Relaxed structures: Cu3AsS4

In Cu3AsS4, one S atom in 16 was replaced by C, O or Sn. All runs used one cell of 32 atoms, in which the atoms and the lattice relaxed.

C substituting for S in Cu3AsS4 (P-43m), 1 in 16, relaxed in r2SCAN (VASP):
{"group": "R3m", "cell": {"a": 14.704, "c": 9.05}, "sites": [["As", "3a", 0, 0, 0.0235], ["As", "9b", 0.1672, 0.3344, 0.3346], ["C", "3a", 0, 0, 0.2297], ["Cu", "9b", 0.0822, 0.1644, 0.6694], ["Cu", "9b", 0.1374, 0.0687, 0.3191], ["Cu", "18c", 0.0025, 0.2529, 0.0022], ["S", "9b", 0.0002, 0.5001, 0.2547], ["S", "9b", 0.083, 0.1661, 0.9183], ["S", "9b", 0.165, 0.0825, 0.5764], ["S", "18c", 0.0886, 0.4204, 0.9194]]}

C substituting for S in Cu3AsS4 (P-43m), 1 in 16, relaxed in PBEsol (VASP):
{"group": "R3m", "cell": {"a": 14.619, "c": 9.008}, "sites": [["As", "3a", 0, 0, 0.023], ["As", "9b", 0.1676, 0.3351, 0.3352], ["C", "3a", 0, 0, 0.2312], ["Cu", "9b", 0.0822, 0.1645, 0.6689], ["Cu", "9b", 0.1382, 0.0691, 0.3182], ["Cu", "18c", 0.0027, 0.2531, 0.0029], ["S", "9b", 0, 0.5, 0.2597], ["S", "9b", 0.084, 0.168, 0.9169], ["S", "9b", 0.1621, 0.081, 0.5736], ["S", "18c", 0.0899, 0.4195, 0.9185]]}

O substituting for S in Cu3AsS4 (P-43m), 1 in 16, relaxed in r2SCAN (VASP):
{"group": "R3m", "cell": {"a": 14.763, "c": 9.049}, "sites": [["As", "3a", 0, 0, 0.018], ["As", "9b", 0.1673, 0.3347, 0.3326], ["Cu", "9b", 0.0831, 0.1662, 0.6719], ["Cu", "9b", 0.1592, 0.0796, 0.3303], ["Cu", "18c", 0.0012, 0.2534, 0.9994], ["O", "3a", 0, 0, 0.2113], ["S", "9b", 0.0829, 0.1658, 0.9227], ["S", "9b", 0.1623, 0.0812, 0.5815], ["S", "9b", 0.1667, 0.3333, 0.5868], ["S", "18c", 0.0877, 0.4202, 0.9162]]}

O substituting for S in Cu3AsS4 (P-43m), 1 in 16, relaxed in PBEsol (VASP):
{"group": "R3m", "cell": {"a": 14.69, "c": 8.981}, "sites": [["As", "3a", 0, 0, 0.0194], ["As", "9b", 0.1678, 0.3356, 0.3314], ["Cu", "9b", 0.0834, 0.1667, 0.6714], ["Cu", "9b", 0.1535, 0.0768, 0.327], ["Cu", "18c", 0.0015, 0.2537, 0.0003], ["O", "3a", 0, 0, 0.2211], ["S", "9b", 0.0845, 0.1689, 0.921], ["S", "9b", 0.1584, 0.0792, 0.578], ["S", "9b", 0.1668, 0.3336, 0.5905], ["S", "18c", 0.0896, 0.4196, 0.9166]]}

Sn substituting for S in Cu3AsS4 (P-43m), 1 in 16, relaxed in r2SCAN (VASP):
32
Lattice="5.366 5.3514 5.366 -5.3939 5.4098 -5.3939 -5.1671 -5.3806 5.1949" pbc="T T T"
Cu -2.524 4.931 -2.521
S -2.062 7.044 -2.059
S -4.032 3.848 -1.38
As -5.161 5.486 -0.151
As -5.322 0.105 0.038
Cu -2.582 2.654 -0.049
As -0.025 5.571 -0.022
As 0.047 10.608 0.05
S -6.448 4.186 1.141
S -1.279 4.055 1.244
S -1.362 9.221 1.187
S -3.86 1.317 1.331
S -3.868 6.697 1.311
S 1.409 6.627 1.413
Sn 1.564 1.987 1.567
Cu -5.299 2.63 2.44
Cu -2.564 -0.122 2.544
Cu -5.22 -2.727 2.616
Cu -2.655 5.258 2.607
Cu -0.064 7.942 2.616
Cu 2.743 5.36 2.746
Cu -0.302 3.107 2.992
S -1.254 1.284 3.761
S -3.983 3.841 3.836
S -3.927 -1.326 3.919
S -1.437 6.665 3.917
S 1.336 4.156 4.117
S 4.111 6.55 4.115
Cu -2.179 -2.273 4.896
Cu -2.555 2.562 5.134
Cu 2.635 2.601 5.266
S -1.184 3.819 6.533

Sn substituting for S in Cu3AsS4 (P-43m), 1 in 16, relaxed in PBEsol (VASP):
32
Lattice="5.3677 5.3158 5.3677 -5.3595 5.3015 -5.3595 -5.1468 -5.3087 5.1386" pbc="T T T"
Cu -2.513 4.873 -2.51
S -1.981 6.935 -1.977
S -4.01 3.765 -1.393
Cu -2.572 2.616 -0.065
As -5.107 5.43 -0.149
As -5.299 0.122 0.035
As -0.021 5.556 -0.017
As 0.076 10.501 0.08
S -6.405 4.081 1.137
S -1.256 3.985 1.214
S -1.321 9.087 1.217
S -3.765 1.304 1.35
S -3.792 6.612 1.385
S 1.443 6.554 1.447
Sn 1.585 1.974 1.588
Cu -5.229 2.583 2.425
Cu -2.543 -0.164 2.548
Cu -5.215 -2.692 2.57
Cu -2.594 5.144 2.607
Cu -0.026 7.841 2.629
Cu 2.748 5.261 2.751
Cu -0.301 3.097 2.991
S -1.271 1.274 3.718
S -3.933 3.778 3.821
S -3.936 -1.324 3.886
S -1.424 6.583 3.879
S 1.355 4.088 4.105
S 4.079 6.501 4.083
Cu -2.16 -2.212 4.841
Cu -2.521 2.532 5.116
Cu 2.642 2.59 5.281
S -1.176 3.772 6.5
